CsKI2O6 (Pm)

CsKI2O6 was built from CsIO3 (Pmn21) by replacing 50% of the Cs by K in an ordered pattern.

VASP relaxed the cell in r2SCAN, with PBE PAW potentials (O, K_sv, I, Cs_sv), a 520 eV cutoff, Gaussian smearing of 0.02 eV. That geometry also served for G0W0@HSE06 (VASP). A copy was also relaxed with PBEsol (VASP).

Computing times, on virtual CPUs of a shared Intel Xeon server
Method | k-points | One run
r2SCAN (VASP) | 4×6×4 | not given
PBEsol (VASP) | 4×6×4 | not given
rSCAN (Quantum ESPRESSO) | 4×6×4 | 6 min on 8 CPUs
PBE0 (Quantum ESPRESSO) | 2×3×2 | 4.5 min on 16 CPUs
HSE06 (VASP) | 2×3×2 | not given
G0W0@HSE06 (VASP) | 2×2×2 | not given
evGW0@r2SCAN (VASP) | 2×2×2 | not given
One run is the wall time to compute the 10-atom cell from scratch, at fixed geometry with those k-points, plus any analysis of its bands, orbitals and charges, which differs between methods.

The G0W0@HSE06 gap is rough, as its basis and k-mesh aren't fully converged. Spin-orbit coupling is left out of the properties listed below, though the crystal holds I. The formation energy's elemental references include the I2 molecule.

Monoclinic, Pm (No. 6), with a = 4.548 Å, b = 6.454 Å, c = 6.500 Å, β = 91.7°
O 1a (0.089, 0, 0.471), 1b (0.913, 1/2, 0.985), 2c (0.520, 0.212, 0.698), 2c (0.485, 0.282, 0.185)
I 1a (0.485, 0, 0.516), 1b (0.517, 1/2, 0.010)
K 1a (0.982, 0, 0.021)
Cs 1b (0.006, 1/2, 0.497)

Property | r2SCAN | G0W0@HSE06 | PBEsol
Band gap (eV) | 3.15 | 5.11 | 2.36
Formation energy (eV/atom) | −1.108 | n/a | −1.109
Volume per atom (Å³) | 19.07 | n/a | 18.29
Mean static permittivity | n/a | n/a | 10.4

In r2SCAN the gap is direct; the valence edge is mainly O p and I p; the conduction edge is mainly I p and O p. In GPAW, PBEsol gives a formation energy of −0.916 eV/atom (while in VASP it gives −1.109 eV/atom). The self-consistent evGW0@r2SCAN in the program VASP gives a band gap of 4.95 eV.

At 0 K, PBEsol finds no imaginary vibration at the zone centre, though the machine-learned potential SevenNet-0 finds a vibration that is very soft or unstable.